AuCu2SbS4 (I-42m)

The starting structure is a calculated one from the Alexandria database (agm004872832).

Structure relaxed by r2SCAN in our DFT code. Relaxed separately: PBEsol (our DFT code), the machine-learned potential PET-MAD-S 1.6 and the hybrid HSE06 (our DFT code).

Computing times, on virtual CPUs of a shared AMD EPYC server
Method | k-points | One run
r2SCAN (our DFT code) | 10×10×10 | 3.1 min on 1 CPU
PBEsol (our DFT code) | 10×10×10 | 96 s on 1 CPU
r2SCAN+SOC (our DFT code) | 10×10×10 | 4.8 min on 4 CPUs
MGGAC (VASP) | 10×10×10 | not given
HSE06 (our DFT code) | 8×8×8 | 92 s on 12 CPUs
HSEsol (our DFT code) | 8×8×8 | 1.8 min on 12 CPUs
PET-MAD-S 1.6 | n/a | under 1 s on 1 CPU
One run is the wall time to compute the 8-atom cell from scratch, at fixed geometry with those k-points, plus any analysis of its bands, orbitals and charges, which differs between methods.

The formation energy's elemental references include the S8 molecule. The density of states is a broadened average over interpolated bands, and can be 20% or more from the value at the Fermi level itself. A review of the runs doubts the highest phonon at Γ from r2SCAN (our DFT code), as the cell may not be fully relaxed.

The crystal is tetragonal (I-42m). Its primitive cell in extended XYZ format, in Å:
8
Lattice="5.4069 -2.7636 2.7636 5.4069 2.7636 -2.7636 -5.4069 2.7636 2.7636" pbc="T T T"
S 3.907 1.354 -1.354
S 1.499 1.41 1.41
S 3.907 -1.354 1.354
S 6.906 1.354 1.354
Cu 2.703 2.764 0
Cu 2.703 0 2.764
Sb 5.407 0 0
Au 0 0 0

Property | r2SCAN | PBEsol | PET-MAD-S 1.6 | HSE06
Formation energy (eV/atom) | −0.203 | −0.154 | −0.202 | −0.199
Volume per atom (Å³) | 20.65 | 20.18 | 20.62 | 20.91
Density of states at E_F (states/eV per atom) | 0.09 | 0.25 | n/a | n/a
Highest phonon at Γ (cm⁻¹) | 321 | 305 | 321 | 355

It has no band gap in r2SCAN, and the states at the Fermi level are mainly S p and Cu d.

At 0 K, r2SCAN finds a vibration that is very soft or unstable, though the hybrid HSEsol in our DFT code finds no imaginary vibration at the zone centre.